Relaxed structures: Ba3As2P4N8O6

A uniaxial stress strained Ba3As2P4N8O6 along [001]. Positive strain is tensile. Indices refer to the conventional cell of the ordered crystal (P-1). On the hexagonal axes of the simpler crystal in which P and As aren't told apart, [001] is of the type <11-20>. The atoms and the rest of the lattice relaxed, so that the only stress is the imposed one.

Ba3As2P4N8O6 (P-1), relaxed in r2SCAN (our DFT code):
{"group": "P-1", "cell": {"a": 6.397, "b": 7.497, "c": 7.528, "alpha": 60.97, "beta": 89.08, "gamma": 89.77}, "sites": [["As", "2i", 0.3968, 0.6016, 0.2271], ["Ba", "1a", 0, 0, 0], ["Ba", "2i", 0.112, 0.6719, 0.6601], ["N", "2i", 0.3806, 0.3296, 0.6863], ["N", "2i", 0.3938, 0.7049, 0.9644], ["N", "2i", 0.4075, 0.9721, 0.3282], ["N", "2i", 0.4273, 0.3197, 0.3393], ["O", "2i", 0.1556, 0.636, 0.298], ["O", "2i", 0.1757, 0.071, 0.6296], ["O", "2i", 0.1872, 0.2793, 0.0853], ["P", "2i", 0.3898, 0.1724, 0.5978], ["P", "2i", 0.4012, 0.2141, 0.1821]]}

Ba3As2P4N8O6 (P-1), relaxed in r2SCAN+SOC (our DFT code):
{"group": "P-1", "cell": {"a": 6.397, "b": 7.497, "c": 7.528, "alpha": 60.97, "beta": 89.07, "gamma": 89.77}, "sites": [["As", "2i", 0.3968, 0.6016, 0.2271], ["Ba", "1a", 0, 0, 0], ["Ba", "2i", 0.112, 0.6719, 0.6601], ["N", "2i", 0.3806, 0.3296, 0.6863], ["N", "2i", 0.3938, 0.7049, 0.9645], ["N", "2i", 0.4075, 0.9721, 0.3282], ["N", "2i", 0.4273, 0.3197, 0.3393], ["O", "2i", 0.1555, 0.636, 0.298], ["O", "2i", 0.1757, 0.071, 0.6297], ["O", "2i", 0.1872, 0.2793, 0.0853], ["P", "2i", 0.3898, 0.1724, 0.5978], ["P", "2i", 0.4012, 0.2141, 0.1821]]}

Ba3As2P4N8O6 (P-1), relaxed in TM (VASP):
{"group": "P-1", "cell": {"a": 6.331, "b": 7.478, "c": 7.506, "alpha": 60.98, "beta": 89.07, "gamma": 89.58}, "sites": [["As", "2i", 0.3957, 0.6027, 0.2296], ["Ba", "1a", 0, 0, 0], ["Ba", "2i", 0.1109, 0.6707, 0.6627], ["N", "2i", 0.3736, 0.3301, 0.6851], ["N", "2i", 0.3872, 0.7073, 0.9634], ["N", "2i", 0.4018, 0.9715, 0.3263], ["N", "2i", 0.4274, 0.3186, 0.3391], ["O", "2i", 0.1489, 0.6368, 0.303], ["O", "2i", 0.1732, 0.066, 0.6294], ["O", "2i", 0.1857, 0.2865, 0.0774], ["P", "2i", 0.3891, 0.1701, 0.598], ["P", "2i", 0.4011, 0.2156, 0.1791]]}

Ba3As2P4N8O6 (P-1), relaxed in r2SCANh (our DFT code):
{"group": "P-1", "cell": {"a": 6.39, "b": 7.479, "c": 7.509, "alpha": 60.95, "beta": 89.1, "gamma": 89.79}, "sites": [["As", "2i", 0.397, 0.6012, 0.2271], ["Ba", "1a", 0, 0, 0], ["Ba", "2i", 0.1121, 0.6719, 0.6601], ["N", "2i", 0.3817, 0.3297, 0.6861], ["N", "2i", 0.3946, 0.7045, 0.9648], ["N", "2i", 0.4079, 0.9722, 0.3283], ["N", "2i", 0.4269, 0.3201, 0.3391], ["O", "2i", 0.1566, 0.6358, 0.2978], ["O", "2i", 0.1764, 0.0712, 0.6296], ["O", "2i", 0.1876, 0.2793, 0.0854], ["P", "2i", 0.3901, 0.1726, 0.5977], ["P", "2i", 0.4013, 0.2142, 0.1822]]}

Ba3As2P4N8O6 (P-1), relaxed in rev-vdW-DF2 (CP2K):
{"group": "P-1", "cell": {"a": 6.445, "b": 7.542, "c": 7.576, "alpha": 61.06, "beta": 88.95, "gamma": 89.6}, "sites": [["As", "2i", 0.3963, 0.6042, 0.2278], ["Ba", "1a", 0, 0, 0], ["Ba", "2i", 0.1121, 0.6711, 0.662], ["N", "2i", 0.3747, 0.3293, 0.686], ["N", "2i", 0.3886, 0.7081, 0.9622], ["N", "2i", 0.4049, 0.9714, 0.3271], ["N", "2i", 0.4314, 0.3177, 0.3398], ["O", "2i", 0.151, 0.6368, 0.3008], ["O", "2i", 0.1749, 0.0695, 0.6281], ["O", "2i", 0.1888, 0.283, 0.0818], ["P", "2i", 0.3895, 0.1707, 0.598], ["P", "2i", 0.4023, 0.2142, 0.1805]]}

Ba3As2P4N8O6 (P-1), -2.4% uniaxial strain along [001], relaxed in r2SCAN (our DFT code):
{"group": "P-1", "cell": {"a": 6.431, "b": 7.348, "c": 7.499, "alpha": 61.77, "beta": 89.38, "gamma": 89.82}, "sites": [["As", "2i", 0.3936, 0.2303, 0.5971], ["Ba", "1a", 0, 0, 0], ["Ba", "2i", 0.113, 0.6635, 0.6691], ["N", "2i", 0.382, 0.6842, 0.335], ["N", "2i", 0.3909, 0.9632, 0.7036], ["N", "2i", 0.4082, 0.3189, 0.9739], ["N", "2i", 0.4269, 0.3405, 0.3173], ["O", "2i", 0.1535, 0.2998, 0.6334], ["O", "2i", 0.1781, 0.6296, 0.0731], ["O", "2i", 0.1893, 0.0764, 0.2836], ["P", "2i", 0.3903, 0.6003, 0.1725], ["P", "2i", 0.4027, 0.1775, 0.215]]}

Ba3As2P4N8O6 (P-1), -2.4% uniaxial strain along [001], relaxed in PBEsol (our DFT code):
{"group": "P-1", "cell": {"a": 6.381, "b": 7.33, "c": 7.475, "alpha": 61.87, "beta": 89.31, "gamma": 89.76}, "sites": [["As", "2i", 0.3916, 0.2317, 0.5977], ["Ba", "1a", 0, 0, 0], ["Ba", "2i", 0.1143, 0.6629, 0.6695], ["N", "2i", 0.3784, 0.6829, 0.3375], ["N", "2i", 0.3878, 0.9627, 0.7046], ["N", "2i", 0.4055, 0.319, 0.9725], ["N", "2i", 0.4255, 0.3401, 0.3169], ["O", "2i", 0.1481, 0.3013, 0.6347], ["O", "2i", 0.174, 0.6308, 0.0709], ["O", "2i", 0.1854, 0.0739, 0.2844], ["P", "2i", 0.3883, 0.6003, 0.1719], ["P", "2i", 0.4012, 0.1759, 0.2151]]}

Ba3As2P4N8O6 (P-1), -2.4% uniaxial strain along [001], relaxed in r2SCAN+SOC (our DFT code):
{"group": "P-1", "cell": {"a": 6.431, "b": 7.347, "c": 7.499, "alpha": 61.77, "beta": 89.37, "gamma": 89.82}, "sites": [["As", "2i", 0.3936, 0.2303, 0.5971], ["Ba", "1a", 0, 0, 0], ["Ba", "2i", 0.1129, 0.6636, 0.669], ["N", "2i", 0.3821, 0.6842, 0.335], ["N", "2i", 0.3909, 0.9632, 0.7036], ["N", "2i", 0.4082, 0.3188, 0.974], ["N", "2i", 0.4269, 0.3405, 0.3173], ["O", "2i", 0.1535, 0.2998, 0.6334], ["O", "2i", 0.1781, 0.6296, 0.0732], ["O", "2i", 0.1893, 0.0763, 0.2837], ["P", "2i", 0.3903, 0.6003, 0.1725], ["P", "2i", 0.4027, 0.1774, 0.215]]}

Ba3As2P4N8O6 (P-1), -2.4% uniaxial strain along [001], relaxed in r2SCANh (our DFT code):
{"group": "P-1", "cell": {"a": 6.424, "b": 7.329, "c": 7.481, "alpha": 61.75, "beta": 89.39, "gamma": 89.84}, "sites": [["As", "2i", 0.3937, 0.2304, 0.5966], ["Ba", "1a", 0, 0, 0], ["Ba", "2i", 0.113, 0.6635, 0.6691], ["N", "2i", 0.3831, 0.684, 0.3351], ["N", "2i", 0.3916, 0.9635, 0.7033], ["N", "2i", 0.4086, 0.319, 0.9741], ["N", "2i", 0.4264, 0.3403, 0.3177], ["O", "2i", 0.1545, 0.2997, 0.6332], ["O", "2i", 0.1788, 0.6296, 0.0733], ["O", "2i", 0.1898, 0.0764, 0.2836], ["P", "2i", 0.3905, 0.6002, 0.1727], ["P", "2i", 0.4028, 0.1775, 0.2151]]}

Ba3As2P4N8O6 (P-1), -2.4% uniaxial strain along [001], relaxed in HSE06 (our DFT code):
{"group": "P-1", "cell": {"a": 6.461, "b": 7.341, "c": 7.487, "alpha": 61.81, "beta": 89.43, "gamma": 89.8}, "sites": [["As", "2i", 0.394, 0.2302, 0.5962], ["Ba", "1a", 0, 0, 0], ["Ba", "2i", 0.1146, 0.6622, 0.6692], ["N", "2i", 0.3843, 0.683, 0.3365], ["N", "2i", 0.3927, 0.9634, 0.7029], ["N", "2i", 0.4106, 0.3201, 0.9734], ["N", "2i", 0.4267, 0.3402, 0.3177], ["O", "2i", 0.1554, 0.2982, 0.6333], ["O", "2i", 0.1787, 0.6297, 0.0754], ["O", "2i", 0.1906, 0.0789, 0.2802], ["P", "2i", 0.3902, 0.5996, 0.1736], ["P", "2i", 0.4033, 0.1784, 0.2142]]}

Ba3As2P4N8O6 (P-1), -1.2% uniaxial strain along [001], relaxed in r2SCAN (our DFT code):
{"group": "P-1", "cell": {"a": 6.411, "b": 7.438, "c": 7.498, "alpha": 61.34, "beta": 89.59, "gamma": 89.45}, "sites": [["As", "2i", 0.3951, 0.2287, 0.5994], ["Ba", "1a", 0, 0, 0], ["Ba", "2i", 0.1127, 0.6619, 0.6706], ["N", "2i", 0.3813, 0.6853, 0.3321], ["N", "2i", 0.3923, 0.9638, 0.7041], ["N", "2i", 0.4076, 0.3237, 0.973], ["N", "2i", 0.427, 0.3399, 0.3186], ["O", "2i", 0.1544, 0.299, 0.6347], ["O", "2i", 0.177, 0.6298, 0.0718], ["O", "2i", 0.1882, 0.0806, 0.2818], ["P", "2i", 0.3901, 0.5991, 0.1723], ["P", "2i", 0.4018, 0.1798, 0.2147]]}

Ba3As2P4N8O6 (P-1), -1.2% uniaxial strain along [001], relaxed in PBEsol (our DFT code):
{"group": "P-1", "cell": {"a": 6.362, "b": 7.42, "c": 7.473, "alpha": 61.46, "beta": 89.52, "gamma": 89.36}, "sites": [["As", "2i", 0.3932, 0.2298, 0.6002], ["Ba", "1a", 0, 0, 0], ["Ba", "2i", 0.1139, 0.6611, 0.671], ["N", "2i", 0.3775, 0.6843, 0.3344], ["N", "2i", 0.3892, 0.9632, 0.7052], ["N", "2i", 0.405, 0.3241, 0.9715], ["N", "2i", 0.4255, 0.3396, 0.3182], ["O", "2i", 0.1492, 0.3006, 0.636], ["O", "2i", 0.1727, 0.6308, 0.0696], ["O", "2i", 0.1843, 0.0784, 0.2823], ["P", "2i", 0.3881, 0.599, 0.1718], ["P", "2i", 0.4004, 0.1784, 0.2147]]}

Ba3As2P4N8O6 (P-1), -1.2% uniaxial strain along [001], relaxed in r2SCAN+SOC (our DFT code):
{"group": "P-1", "cell": {"a": 6.412, "b": 7.437, "c": 7.499, "alpha": 61.36, "beta": 89.59, "gamma": 89.45}, "sites": [["As", "2i", 0.3951, 0.2286, 0.5994], ["Ba", "1a", 0, 0, 0], ["Ba", "2i", 0.1126, 0.6619, 0.6705], ["N", "2i", 0.3813, 0.6854, 0.3322], ["N", "2i", 0.3923, 0.9638, 0.7041], ["N", "2i", 0.4078, 0.3236, 0.973], ["N", "2i", 0.427, 0.3399, 0.3185], ["O", "2i", 0.1545, 0.299, 0.6347], ["O", "2i", 0.1769, 0.6297, 0.072], ["O", "2i", 0.1882, 0.0808, 0.2816], ["P", "2i", 0.39, 0.5991, 0.1724], ["P", "2i", 0.4019, 0.1798, 0.2146]]}

Ba3As2P4N8O6 (P-1), -1.2% uniaxial strain along [001], relaxed in r2SCANh (our DFT code):
{"group": "P-1", "cell": {"a": 6.405, "b": 7.419, "c": 7.481, "alpha": 61.34, "beta": 89.6, "gamma": 89.47}, "sites": [["As", "2i", 0.3953, 0.2287, 0.599], ["Ba", "1a", 0, 0, 0], ["Ba", "2i", 0.1126, 0.6619, 0.6705], ["N", "2i", 0.3824, 0.6852, 0.3322], ["N", "2i", 0.393, 0.9641, 0.7038], ["N", "2i", 0.4082, 0.3238, 0.9732], ["N", "2i", 0.4266, 0.3397, 0.3189], ["O", "2i", 0.1555, 0.2988, 0.6345], ["O", "2i", 0.1776, 0.6297, 0.0721], ["O", "2i", 0.1887, 0.0808, 0.2816], ["P", "2i", 0.3903, 0.5989, 0.1726], ["P", "2i", 0.402, 0.1799, 0.2147]]}

Ba3As2P4N8O6 (P-1), -1.2% uniaxial strain along [001], relaxed in HSE06 (our DFT code):
{"group": "P-1", "cell": {"a": 6.443, "b": 7.431, "c": 7.485, "alpha": 61.41, "beta": 89.66, "gamma": 89.4}, "sites": [["As", "2i", 0.3957, 0.2285, 0.5985], ["Ba", "1a", 0, 0, 0], ["Ba", "2i", 0.1141, 0.6601, 0.6712], ["N", "2i", 0.3835, 0.6843, 0.3336], ["N", "2i", 0.3945, 0.9641, 0.7035], ["N", "2i", 0.4101, 0.325, 0.9724], ["N", "2i", 0.427, 0.3397, 0.3189], ["O", "2i", 0.1564, 0.2972, 0.6345], ["O", "2i", 0.1776, 0.6297, 0.074], ["O", "2i", 0.1893, 0.084, 0.2778], ["P", "2i", 0.3901, 0.5983, 0.1735], ["P", "2i", 0.4024, 0.1809, 0.2137]]}

Ba3As2P4N8O6 (P-1), +1.2% uniaxial strain along [001], relaxed in r2SCAN (our DFT code):
{"group": "P-1", "cell": {"a": 6.384, "b": 7.494, "c": 7.618, "alpha": 60.62, "beta": 88.7, "gamma": 89.93}, "sites": [["As", "2i", 0.3986, 0.6038, 0.2256], ["Ba", "1a", 0, 0, 0], ["Ba", "2i", 0.1114, 0.6734, 0.6582], ["N", "2i", 0.3799, 0.3274, 0.6869], ["N", "2i", 0.3956, 0.7059, 0.9652], ["N", "2i", 0.4073, 0.9711, 0.3325], ["N", "2i", 0.4277, 0.3208, 0.3386], ["O", "2i", 0.1567, 0.6374, 0.2967], ["O", "2i", 0.1748, 0.0703, 0.6295], ["O", "2i", 0.1861, 0.277, 0.0899], ["P", "2i", 0.3897, 0.1726, 0.5965], ["P", "2i", 0.4006, 0.2135, 0.1842]]}

Ba3As2P4N8O6 (P-1), +1.2% uniaxial strain along [001], relaxed in PBEsol (our DFT code):
{"group": "P-1", "cell": {"a": 6.335, "b": 7.465, "c": 7.601, "alpha": 60.77, "beta": 88.53, "gamma": 89.88}, "sites": [["As", "2i", 0.3969, 0.6047, 0.2264], ["Ba", "1a", 0, 0, 0], ["Ba", "2i", 0.1124, 0.6741, 0.6569], ["N", "2i", 0.3758, 0.3293, 0.6864], ["N", "2i", 0.3923, 0.7072, 0.9646], ["N", "2i", 0.4051, 0.9693, 0.3337], ["N", "2i", 0.4262, 0.3206, 0.3383], ["O", "2i", 0.1517, 0.6388, 0.2986], ["O", "2i", 0.1701, 0.0681, 0.6305], ["O", "2i", 0.1824, 0.2766, 0.0884], ["P", "2i", 0.3874, 0.1722, 0.5963], ["P", "2i", 0.3992, 0.2133, 0.1834]]}

Ba3As2P4N8O6 (P-1), +1.2% uniaxial strain along [001], relaxed in r2SCAN+SOC (our DFT code):
{"group": "P-1", "cell": {"a": 6.384, "b": 7.494, "c": 7.618, "alpha": 60.63, "beta": 88.71, "gamma": 89.92}, "sites": [["As", "2i", 0.3986, 0.6037, 0.2256], ["Ba", "1a", 0, 0, 0], ["Ba", "2i", 0.1112, 0.6732, 0.6583], ["N", "2i", 0.3799, 0.3274, 0.6869], ["N", "2i", 0.3955, 0.7059, 0.9652], ["N", "2i", 0.4075, 0.9711, 0.3324], ["N", "2i", 0.4277, 0.3208, 0.3386], ["O", "2i", 0.1567, 0.6374, 0.2968], ["O", "2i", 0.1747, 0.0704, 0.6294], ["O", "2i", 0.1862, 0.2769, 0.0898], ["P", "2i", 0.3896, 0.1726, 0.5965], ["P", "2i", 0.4006, 0.2135, 0.1841]]}

Ba3As2P4N8O6 (P-1), +1.2% uniaxial strain along [001], relaxed in r2SCANh (our DFT code):
{"group": "P-1", "cell": {"a": 6.378, "b": 7.476, "c": 7.599, "alpha": 60.61, "beta": 88.73, "gamma": 89.94}, "sites": [["As", "2i", 0.3987, 0.6033, 0.2257], ["Ba", "1a", 0, 0, 0], ["Ba", "2i", 0.1113, 0.6732, 0.6583], ["N", "2i", 0.381, 0.3275, 0.6867], ["N", "2i", 0.3964, 0.7055, 0.9655], ["N", "2i", 0.4079, 0.9713, 0.3325], ["N", "2i", 0.4274, 0.3211, 0.3385], ["O", "2i", 0.1577, 0.6373, 0.2966], ["O", "2i", 0.1754, 0.0706, 0.6294], ["O", "2i", 0.1866, 0.2769, 0.09], ["P", "2i", 0.3899, 0.1728, 0.5964], ["P", "2i", 0.4007, 0.2137, 0.1843]]}

Ba3As2P4N8O6 (P-1), +1.2% uniaxial strain along [001], relaxed in HSE06 (our DFT code):
{"group": "P-1", "cell": {"a": 6.418, "b": 7.478, "c": 7.611, "alpha": 119.28, "beta": 91.39, "gamma": 90.0}, "sites": [["As", "2i", 0.3994, 0.6028, 0.7746], ["Ba", "1a", 0, 0, 0], ["Ba", "2i", 0.1124, 0.675, 0.3446], ["N", "2i", 0.382, 0.3287, 0.314], ["N", "2i", 0.3985, 0.7054, 0.0344], ["N", "2i", 0.4097, 0.9704, 0.6661], ["N", "2i", 0.4281, 0.3211, 0.6615], ["O", "2i", 0.1587, 0.6373, 0.7053], ["O", "2i", 0.1758, 0.0722, 0.3707], ["O", "2i", 0.1867, 0.2725, 0.9056], ["P", "2i", 0.3899, 0.1738, 0.4043], ["P", "2i", 0.4009, 0.2124, 0.8144]]}

Ba3As2P4N8O6 (P-1), +2.4% uniaxial strain along [001], relaxed in r2SCAN (our DFT code):
{"group": "P-1", "cell": {"a": 6.375, "b": 7.491, "c": 7.637, "alpha": 61.27, "beta": 88.26, "gamma": 89.94}, "sites": [["As", "2i", 0.4004, 0.1701, 0.2242], ["Ba", "1a", 0, 0, 0], ["Ba", "2i", 0.1104, 0.6691, 0.6562], ["N", "2i", 0.3791, 0.9872, 0.6874], ["N", "2i", 0.3975, 0.3269, 0.966], ["N", "2i", 0.4074, 0.6935, 0.3364], ["N", "2i", 0.4283, 0.3402, 0.3379], ["O", "2i", 0.1579, 0.0657, 0.2954], ["O", "2i", 0.1738, 0.301, 0.6292], ["O", "2i", 0.1851, 0.631, 0.0946], ["P", "2i", 0.3895, 0.2319, 0.5952], ["P", "2i", 0.4001, 0.601, 0.1861]]}

Ba3As2P4N8O6 (P-1), +2.4% uniaxial strain along [001], relaxed in PBEsol (our DFT code):
{"group": "P-1", "cell": {"a": 6.325, "b": 7.46, "c": 7.63, "alpha": 118.73, "beta": 91.86, "gamma": 90.03}, "sites": [["As", "2i", 0.3989, 0.1681, 0.775], ["Ba", "1a", 0, 0, 0], ["Ba", "2i", 0.1113, 0.6699, 0.3453], ["N", "2i", 0.375, 0.9858, 0.3132], ["N", "2i", 0.3942, 0.326, 0.0346], ["N", "2i", 0.4052, 0.6939, 0.6623], ["N", "2i", 0.4268, 0.3407, 0.6623], ["O", "2i", 0.1531, 0.0622, 0.7027], ["O", "2i", 0.1691, 0.302, 0.3697], ["O", "2i", 0.1814, 0.6327, 0.9069], ["P", "2i", 0.3872, 0.2325, 0.405], ["P", "2i", 0.3987, 0.602, 0.8146]]}

Ba3As2P4N8O6 (P-1), +2.4% uniaxial strain along [001], relaxed in r2SCAN+SOC (our DFT code):
{"group": "P-1", "cell": {"a": 6.375, "b": 7.491, "c": 7.637, "alpha": 61.26, "beta": 88.27, "gamma": 89.95}, "sites": [["As", "2i", 0.4004, 0.1701, 0.2242], ["Ba", "1a", 0, 0, 0], ["Ba", "2i", 0.1103, 0.6692, 0.6563], ["N", "2i", 0.3792, 0.9872, 0.6873], ["N", "2i", 0.3974, 0.3269, 0.966], ["N", "2i", 0.4075, 0.6935, 0.3363], ["N", "2i", 0.4283, 0.3403, 0.3379], ["O", "2i", 0.1579, 0.0656, 0.2954], ["O", "2i", 0.1737, 0.3008, 0.6291], ["O", "2i", 0.1851, 0.6311, 0.0945], ["P", "2i", 0.3895, 0.2318, 0.5952], ["P", "2i", 0.4001, 0.6011, 0.1861]]}

Ba3As2P4N8O6 (P-1), +2.4% uniaxial strain along [001], relaxed in TM (VASP):
{"group": "P-1", "cell": {"a": 6.305, "b": 7.473, "c": 7.609, "alpha": 118.74, "beta": 91.5, "gamma": 90.17}, "sites": [["As", "2i", 0.399, 0.1664, 0.7736], ["Ba", "1a", 0, 0, 0], ["Ba", "2i", 0.1094, 0.6678, 0.3397], ["N", "2i", 0.3724, 0.9878, 0.3136], ["N", "2i", 0.3894, 0.3258, 0.0354], ["N", "2i", 0.402, 0.6953, 0.6651], ["N", "2i", 0.4277, 0.3415, 0.6625], ["O", "2i", 0.1513, 0.0591, 0.6989], ["O", "2i", 0.1705, 0.3055, 0.3709], ["O", "2i", 0.1847, 0.6327, 0.9153], ["P", "2i", 0.3884, 0.2339, 0.4046], ["P", "2i", 0.4004, 0.6025, 0.8171]]}

Ba3As2P4N8O6 (P-1), +2.4% uniaxial strain along [001], relaxed in r2SCANh (our DFT code):
{"group": "P-1", "cell": {"a": 6.369, "b": 7.473, "c": 7.616, "alpha": 61.26, "beta": 88.28, "gamma": 89.93}, "sites": [["As", "2i", 0.4006, 0.1704, 0.2243], ["Ba", "1a", 0, 0, 0], ["Ba", "2i", 0.1103, 0.6692, 0.6562], ["N", "2i", 0.3803, 0.9873, 0.6871], ["N", "2i", 0.3984, 0.3269, 0.9664], ["N", "2i", 0.408, 0.6932, 0.3364], ["N", "2i", 0.428, 0.34, 0.3378], ["O", "2i", 0.159, 0.0661, 0.2951], ["O", "2i", 0.1745, 0.3007, 0.6291], ["O", "2i", 0.1855, 0.6309, 0.0948], ["P", "2i", 0.3897, 0.2318, 0.5951], ["P", "2i", 0.4001, 0.6008, 0.1862]]}

Ba3As2P4N8O6 (P-1), +2.4% uniaxial strain along [001], relaxed in HSE06 (our DFT code):
{"group": "P-1", "cell": {"a": 6.409, "b": 7.474, "c": 7.639, "alpha": 61.27, "beta": 88.07, "gamma": 89.87}, "sites": [["As", "2i", 0.4014, 0.1712, 0.224], ["Ba", "1a", 0, 0, 0], ["Ba", "2i", 0.1113, 0.6705, 0.6528], ["N", "2i", 0.3813, 0.9869, 0.6864], ["N", "2i", 0.4008, 0.3268, 0.9665], ["N", "2i", 0.4097, 0.6927, 0.3379], ["N", "2i", 0.4289, 0.34, 0.3378], ["O", "2i", 0.1601, 0.068, 0.2932], ["O", "2i", 0.175, 0.2993, 0.6289], ["O", "2i", 0.1854, 0.6306, 0.0998], ["P", "2i", 0.3898, 0.2316, 0.5944], ["P", "2i", 0.4002, 0.6006, 0.1877]]}

Ba3As2P4N8O6 (P-1), +2.4% uniaxial strain along [001], relaxed in rev-vdW-DF2 (CP2K):
{"group": "P-1", "cell": {"a": 6.422, "b": 7.536, "c": 7.692, "alpha": 118.75, "beta": 91.74, "gamma": 90.09}, "sites": [["As", "2i", 0.3998, 0.1669, 0.7753], ["Ba", "1a", 0, 0, 0], ["Ba", "2i", 0.1107, 0.6682, 0.3416], ["N", "2i", 0.373, 0.9876, 0.3126], ["N", "2i", 0.3909, 0.3263, 0.0367], ["N", "2i", 0.4049, 0.6952, 0.6644], ["N", "2i", 0.4319, 0.3419, 0.6618], ["O", "2i", 0.1535, 0.0618, 0.7007], ["O", "2i", 0.1728, 0.304, 0.372], ["O", "2i", 0.1876, 0.6318, 0.9099], ["P", "2i", 0.389, 0.2334, 0.4045], ["P", "2i", 0.4015, 0.6026, 0.8154]]}

Ba3As2P4N8O6 (P-1), +2.4% uniaxial strain along [001], other dimensions held, relaxed in r2SCAN (our DFT code):
{"group": "P-1", "cell": {"a": 6.397, "b": 7.54, "c": 7.671, "alpha": 119.11, "beta": 90.7, "gamma": 90.25}, "sites": [["As", "2i", 0.4, 0.1721, 0.7762], ["Ba", "1a", 0, 0, 0], ["Ba", "2i", 0.1105, 0.6687, 0.3424], ["N", "2i", 0.3817, 0.9873, 0.315], ["N", "2i", 0.3987, 0.3286, 0.0349], ["N", "2i", 0.4076, 0.6952, 0.6672], ["N", "2i", 0.4293, 0.3409, 0.662], ["O", "2i", 0.1578, 0.0699, "17/24"], ["O", "2i", 0.1759, 0.2989, 0.3729], ["O", "2i", 0.1849, 0.6313, 0.9083], ["P", "2i", 0.391, 0.2309, 0.4049], ["P", "2i", 0.4002, 0.6014, 0.8152]]}

Ba3As2P4N8O6 (P-1), +2.4% uniaxial strain along [001], other dimensions held, relaxed in PBEsol (our DFT code):
{"group": "P-1", "cell": {"a": 6.347, "b": 7.512, "c": 7.661, "alpha": 119.1, "beta": 90.79, "gamma": 90.3}, "sites": [["As", "2i", 0.3983, 0.1705, 0.7755], ["Ba", "1a", 0, 0, 0], ["Ba", "2i", 0.1117, 0.6692, 0.3438], ["N", "2i", 0.3777, 0.986, 0.3155], ["N", "2i", 0.3957, 0.3283, 0.0357], ["N", "2i", 0.405, 0.6957, 0.6661], ["N", "2i", 0.4277, 0.3414, 0.6622], ["O", "2i", 0.1529, 0.067, 0.7067], ["O", "2i", 0.1714, 0.3, 0.3717], ["O", "2i", 0.1809, 0.633, 0.91], ["P", "2i", 0.3888, 0.2314, 0.405], ["P", "2i", 0.3986, 0.6023, 0.816]]}

Ba3As2P4N8O6 (P-1), +2.4% uniaxial strain along [001], other dimensions held, relaxed in r2SCAN+SOC (our DFT code):
{"group": "P-1", "cell": {"a": 6.397, "b": 7.539, "c": 7.671, "alpha": 119.11, "beta": 90.71, "gamma": 90.25}, "sites": [["As", "2i", 0.4, 0.1722, 0.7763], ["Ba", "1a", 0, 0, 0], ["Ba", "2i", 0.1105, 0.6687, 0.3424], ["N", "2i", 0.3816, 0.9873, 0.3149], ["N", "2i", 0.3987, 0.3286, 0.0349], ["N", "2i", 0.4076, 0.6952, 0.6672], ["N", "2i", 0.4293, 0.3409, 0.662], ["O", "2i", 0.1579, 0.07, 0.7084], ["O", "2i", 0.1759, 0.2989, 0.3729], ["O", "2i", 0.1849, 0.6313, 0.9083], ["P", "2i", 0.391, 0.2308, 0.4048], ["P", "2i", 0.4002, 0.6014, 0.8152]]}

Ba3As2P4N8O6 (P-1), +2.4% uniaxial strain along [001], other dimensions held, relaxed in r2SCANh (our DFT code):
{"group": "P-1", "cell": {"a": 6.39, "b": 7.521, "c": 7.65, "alpha": 119.1, "beta": 90.7, "gamma": 90.24}, "sites": [["As", "2i", 0.4002, 0.1725, 0.7762], ["Ba", "1a", 0, 0, 0], ["Ba", "2i", 0.1105, 0.6687, 0.3424], ["N", "2i", 0.3828, 0.9874, 0.3151], ["N", "2i", 0.3997, 0.3286, 0.0345], ["N", "2i", 0.408, 0.6949, 0.6671], ["N", "2i", 0.429, 0.3407, 0.6621], ["O", "2i", 0.1589, 0.0704, 0.7086], ["O", "2i", 0.1766, 0.2987, 0.373], ["O", "2i", 0.1853, 0.6311, 0.9081], ["P", "2i", 0.3912, 0.2308, 0.405], ["P", "2i", 0.4003, 0.6011, 0.8151]]}

Ba3As2P4N8O6 (P-1), +2.4% uniaxial strain along [001], other dimensions held, relaxed in HSE06 (our DFT code):
{"group": "P-1", "cell": {"a": 6.429, "b": 7.524, "c": 7.669, "alpha": 119.09, "beta": 90.85, "gamma": 90.18}, "sites": [["As", "2i", 0.4008, 0.1733, 0.7766], ["Ba", "1a", 0, 0, 0], ["Ba", "2i", 0.1115, 0.6697, 0.3451], ["N", "2i", 0.384, 0.987, 0.3158], ["N", "2i", 0.4018, 0.3287, 0.0345], ["N", "2i", 0.4098, 0.6943, 0.6656], ["N", "2i", 0.4298, 0.3406, 0.6622], ["O", "2i", 0.1597, 0.0726, 0.7108], ["O", "2i", 0.177, 0.2972, 0.3734], ["O", "2i", 0.1854, 0.631, 0.9037], ["P", "2i", 0.3913, 0.2305, 0.4058], ["P", "2i", 0.4004, 0.6009, 0.8137]]}
